Relaxed structures: InGa3AlP5

Films of InGa3AlP5 with (11-20) faces were cut to different thicknesses. Each has the bulk's composition, and bare surfaces. Indices refer to the conventional cell of the ordered crystal (R3m). The in-plane lattice was held at the bulk's, and all atoms relaxed.

The (11-20) surface of InGa3AlP5 (R3m), 3.9 Å film, relaxed in r2SCAN (VASP):
20
Lattice="16.2123 0.0006 0 -0.9478 6.7223 0 0 0 14.9546" pbc="T T F"
P 10.786 0.254 6.105
P 6.726 4.094 6.342
P 3.915 1.49 6.373
P 13.508 2.942 6.381
P 0.137 5.587 6.376
Ga 12.79 0.852 7.107
Ga 5.987 2.077 7.228
Al 15.576 3.574 7.229
In 8.984 4.868 7.162
Ga 2.204 6.197 7.223
Al 16.05 0.213 7.725
Ga 2.678 2.836 7.732
Ga 5.513 5.438 7.727
In 9.457 1.506 7.793
Ga 12.316 4.213 7.847
P 7.2 0.733 8.613
P 0.611 2.226 8.579
P 3.441 4.851 8.581
P 13.034 6.303 8.574
P 10.312 3.615 8.85

The (11-20) surface of InGa3AlP5 (R3m), 3.9 Å film, relaxed in PBEsol (VASP):
20
Lattice="16.1655 0 0 -0.9453 6.7045 0 0 0 14.9546" pbc="T T F"
P 10.761 0.244 6.102
P 6.709 4.084 6.327
P 0.139 5.576 6.338
P 3.9 1.496 6.358
P 13.477 2.912 6.356
Ga 12.755 0.837 7.132
Ga 5.966 2.078 7.24
Al 15.53 3.573 7.246
In 8.951 4.857 7.18
Ga 2.191 6.189 7.224
Al 16.002 0.221 7.708
Ga 2.663 2.837 7.73
Ga 5.493 5.43 7.714
In 9.424 1.505 7.775
Ga 12.283 4.189 7.823
P 7.181 0.732 8.627
P 0.612 2.224 8.617
P 3.427 4.848 8.596
P 13.004 6.265 8.599
P 10.288 3.596 8.853

The (11-20) surface of InGa3AlP5 (R3m), 5.9 Å film, relaxed in r2SCAN (VASP):
30
Lattice="16.2123 0.0006 0 -0.9478 6.7223 0 0 0 16.9092" pbc="T T F"
P 10.653 0.433 6.118
P 13.424 3.049 6.343
P 6.513 4.298 6.325
P 3.76 1.641 6.351
P 0 5.715 6.365
In 8.955 4.834 6.677
Ga 12.817 0.857 6.83
Ga 5.968 2.113 6.883
Al 15.622 3.533 6.887
Ga 2.202 6.189 6.893
P 7.18 0.809 8.455
In 9.744 1.17 8.455
P 0.596 2.223 8.455
Ga 2.968 2.531 8.455
P 10.294 3.626 8.455
Ga 12.648 3.919 8.455
P 3.412 4.884 8.455
Ga 5.786 5.163 8.455
P 13.03 6.293 8.455
Al -0.808 6.585 8.455
Ga 5.968 2.113 10.026
Al 15.622 3.533 10.022
Ga 2.202 6.189 10.017
Ga 12.817 0.857 10.079
In 8.955 4.834 10.232
P 0 5.715 10.544
P 3.76 1.641 10.558
P 13.424 3.049 10.566
P 6.513 4.298 10.585
P 10.653 0.433 10.791

The (11-20) surface of InGa3AlP5 (R3m), 5.9 Å film, relaxed in PBEsol (VASP):
30
Lattice="16.1655 0 0 -0.9453 6.7045 0 0 0 16.9092" pbc="T T F"
P 10.616 0.437 6.116
P 3.746 1.641 6.342
P 13.37 3.043 6.331
P 6.486 4.299 6.319
P -0.007 5.711 6.342
In 8.922 4.828 6.701
Ga 12.778 0.852 6.847
Ga 5.95 2.115 6.897
Al 15.571 3.527 6.904
Ga 2.192 6.171 6.904
P 7.169 0.804 8.455
In 9.728 1.154 8.455
P 0.608 2.205 8.455
Ga 2.975 2.507 8.455
P 10.272 3.61 8.455
Ga 12.628 3.894 8.455
P 3.405 4.862 8.455
Ga 5.776 5.145 8.455
P 13 6.264 8.455
Al -0.788 6.549 8.455
Ga 5.95 2.115 10.012
Al 15.571 3.527 10.006
Ga 2.192 6.171 10.005
Ga 12.778 0.852 10.062
In 8.922 4.828 10.208
P 3.746 1.641 10.568
P 13.37 3.043 10.578
P 6.486 4.299 10.591
P -0.007 5.711 10.567
P 10.616 0.437 10.793

The (11-20) surface of InGa3AlP5 (R3m), 7.8 Å film, relaxed in r2SCAN (VASP):
40
Lattice="16.2123 0.0006 0 -0.9478 6.7223 0 0 0 18.8638" pbc="T T F"
P 10.682 0.422 6.016
P 6.498 4.308 6.327
P 3.734 1.65 6.372
P 13.418 3.049 6.363
P 0.018 5.708 6.368
In 8.922 4.892 6.749
Ga 12.784 0.873 6.902
Ga 5.911 2.157 6.983
Al 15.582 3.572 7.004
Ga 2.182 6.221 7.008
In 9.66 1.245 8.219
Al -0.852 6.644 8.346
Ga 2.904 2.591 8.381
Ga 12.573 3.977 8.368
Ga 5.737 5.238 8.366
P 7.134 0.861 8.482
P 0.55 2.263 8.52
P 10.239 3.669 8.485
P 3.385 4.922 8.511
P 13.005 6.328 8.48
P 0.076 5.624 10.343
P 10.713 0.308 10.379
P 3.859 1.561 10.353
P 13.479 2.966 10.383
P 6.66 4.223 10.381
Ga 13.047 0.616 10.496
Ga 6.211 1.876 10.498
Al -0.378 3.283 10.518
Ga 2.43 5.952 10.483
In 9.186 4.606 10.645
Al 16.056 0.21 11.86
Ga 2.656 2.86 11.856
Ga 5.437 5.518 11.881
Ga 12.31 4.235 11.962
In 9.396 1.531 12.115
P 6.972 0.947 12.537
P 0.492 2.347 12.496
P 3.26 5.011 12.492
P 12.944 6.411 12.501
P 10.208 3.783 12.848

The (11-20) surface of InGa3AlP5 (R3m), 7.8 Å film, relaxed in PBEsol (VASP):
40
Lattice="16.1655 0 0 -0.9453 6.7045 0 0 0 18.8638" pbc="T T F"
P 10.644 0.423 6.01
P 6.477 4.299 6.322
P 0.018 5.699 6.34
P 3.721 1.65 6.366
P 13.364 3.048 6.353
In 8.889 4.888 6.783
Ga 12.738 0.876 6.92
Ga 5.893 2.155 7.01
Al 15.526 3.572 7.037
Ga 2.172 6.209 7.028
In 9.636 1.238 8.215
Al -0.842 6.615 8.337
Ga 2.902 2.577 8.384
Ga 12.542 3.963 8.37
Ga 5.73 5.219 8.367
P 7.122 0.854 8.494
P 0.556 2.247 8.536
P 10.212 3.656 8.5
P 3.382 4.904 8.518
P 12.966 6.307 8.487
P 3.854 1.552 10.346
P 0.083 5.599 10.328
P 10.684 0.303 10.364
P 13.439 2.955 10.377
P 6.649 4.206 10.37
Ga 13.015 0.61 10.494
Ga 6.202 1.867 10.497
Al -0.369 3.263 10.527
Ga 2.429 5.929 10.48
In 9.163 4.59 10.649
Al 15.999 0.219 11.827
Ga 2.645 2.857 11.836
Ga 12.265 4.228 11.944
Ga 5.42 5.507 11.853
In 9.361 1.535 12.081
P 6.949 0.947 12.542
P 0.491 2.347 12.523
P 3.249 5.003 12.497
P 12.891 6.4 12.511
P 10.171 3.775 12.854
